Crystal record: Sc5AsTe4 (Immm)

Sc5AsTe4 was derived from Sc5AsS4 (Immm) by replacing S by Te.

How was it computed?
The geometry is from r2SCAN (our DFT code, 500 eV cutoff) under symmetry constraints. Values from the hybrid HSE06 (our DFT code) and PBEsol (our DFT code) follow a separate relaxation.

Computing times, on virtual CPUs of a shared AMD EPYC server
Method | k-points | One run
r2SCAN (our DFT code) | 7×7×7 | 99 s on 1 CPU
PBEsol (our DFT code) | 7×7×7 | 66 s on 1 CPU
r2SCAN+SOC (our DFT code) | 7×7×7 | 2.1 min on 6 CPUs
SCAN+rVV10 (VASP) | 7×7×7 | not given
HSE06 (our DFT code) | 7×7×7 | 49 s on 16 CPUs
One run is the wall time to compute the 10-atom cell from scratch, at fixed geometry with those k-points, plus any analysis of its bands, orbitals and charges, which differs between methods.

HSE06 tends to make a metal's bands too wide and its moments too large, so a GGA is often nearer to measurement. The density of states is a broadened average over interpolated bands, and can be 20% or more from the value at the Fermi level itself.

Where are the atoms?
The crystal is orthorhombic (Immm). Its primitive cell in extended XYZ format, in Å:
10
Lattice="-4.0726 0 0 0 5.7864 0 2.0363 -2.8932 -10.399" pbc="T T T"
Te 0 2.893 -8.27
Te -2.036 0 -2.129
Te 0 2.893 -4.011
Te -2.036 0 -6.388
Sc 0 0 0
Sc -2.036 2.893 -6.111
Sc 0 0 -4.288
Sc -2.036 2.893 -1.741
Sc 0 0 -8.658
As 0 2.893 0

What is known of its stability?
At 0 K, PBEsol finds no imaginary vibration at the zone centre.

What does the calculation predict?
Formation energy (eV/atom): r2SCAN gives −1.370, HSE06 gives −1.333, PBEsol gives −1.232
Volume per atom (Å³): r2SCAN gives 24.51, HSE06 gives 24.15, PBEsol gives 23.51
Bulk modulus (GPa): r2SCAN gives 69, PBEsol gives 73
Density of states at E_F (states/eV per atom): r2SCAN gives 0.71, HSE06 gives 0.56, PBEsol gives 0.68
Shear modulus (GPa): r2SCAN gives 35, PBEsol gives 34
Debye temperature from elasticity (K): r2SCAN gives 289, PBEsol gives 281

It has no band gap in r2SCAN, and the states at the Fermi level are mainly Sc d. It has none in HSE06 either.